Relaxed structures: B2NP

Biaxial strain was applied to B2NP in the (11-20) plane. Positive strain is tensile. Indices refer to the conventional cell of the ordered crystal (P3m1). The atoms and the rest of the lattice relaxed, so that the only stress is the imposed one.

B2NP (P3m1), -1% biaxial strain in the (11-20) plane, relaxed in PBE (VASP):
{"group": "Cm", "cell": {"a": 4.968, "b": 2.907, "c": 4.822, "beta": 90.0}, "sites": [["B", "2a", 0.0001, 0, 0.9616], ["B", "2a", 0.1684, 0.5, 0.5312], ["N", "2a", 0.4995, 0.5, 0.6321], ["P", "2a", 0.1653, 0.5, 0.1251]]}

B2NP (P3m1), +1% biaxial strain in the (11-20) plane, relaxed in PBE (VASP):
{"group": "Cm", "cell": {"a": 5.068, "b": 2.887, "c": 4.92, "beta": 90.0}, "sites": [["B", "2a", 0.3355, 0, 0.469], ["B", "2a", 0.5, 0.5, 0.0387], ["N", "2a", 0.4991, 0.5, 0.3666], ["P", "2a", 0.3321, 0, 0.8757]]}

B2NP (P3m1), +2% biaxial strain in the (11-20) plane, relaxed in PBE (VASP):
{"group": "Cm", "cell": {"a": 5.118, "b": 2.877, "c": 4.968, "beta": 90.0}, "sites": [["B", "2a", 0.3383, 0, 0.469], ["B", "2a", 0.4999, 0.5, 0.0388], ["N", "2a", 0.4976, 0.5, 0.366], ["P", "2a", 0.3309, 0, 0.8763]]}

B2NP (P3m1), +2% biaxial strain in the (11-20) plane, other dimensions held, relaxed in PBE (VASP):
{"group": "Cm", "cell": {"a": 5.118, "b": 2.897, "c": 4.968, "beta": 90.0}, "sites": [["B", "2a", 0.3371, 0, 0.4691], ["B", "2a", 0.4999, 0.5, 0.0384], ["N", "2a", 0.4982, 0.5, 0.366], ["P", "2a", 0.3315, 0, 0.8765]]}
